Trigonal Pb4Si3C from first principles

This crystal was derived from Ge4Si3C (P3m1; itself made from Ge by substitution) by replacing Ge by Pb.

How was it computed?
Structure relaxed by PBE in the program VASP. Relaxed separately: the machine-learned potential SevenNet-l3i5.

Computing times, on virtual CPUs of a shared server
Method | k-points | One run
PBE (VASP) | 11×11×3 | 4.3 min on 1 CPU
r2SCAN (VASP) | 11×11×3 | 3.8 min on 2 CPUs
SevenNet-l3i5 | n/a | under 1 s on 1 CPU
One run is the wall time to compute the 8-atom cell from scratch, at fixed geometry with those k-points, plus any analysis of its bands, orbitals and charges, which differs between methods.

The density of states is a broadened average over interpolated bands, and can be 20% or more from the value at the Fermi level itself. The formation energy's elemental references include diamond-cubic C.

What does the calculation predict?
Property | Method and value
Formation energy (eV/atom) | PBE gives 0.763, SevenNet-l3i5 gives 0.784
Volume per atom (Å³) | PBE gives 28.00, SevenNet-l3i5 gives 28.67
Bulk modulus (GPa) | SevenNet-l3i5 gives 47
Density of states at E_F (states/eV per atom) | PBE gives 0.27

It has no band gap in PBE.

What is known of its stability?
At 0 K, SevenNet-l3i5 finds no imaginary vibration in a supercell of 32 atoms. In PBE it is unstable against its elements.

Where are the atoms?
Trigonal, P3m1 (No. 156), with a = 4.271 Å, c = 14.177 Å
C 1b (1/3, 2/3, 0.9618)
Si 1a (0, 0, 0.7228), 1a (0, 0, 0.5581), 1a (0, 0, 0.2012)
Pb 1b (1/3, 2/3, 0.7978), 1b (1/3, 2/3, 0.4837), 1b (1/3, 2/3, 0.2695), 1a (0, 0, 0.0051)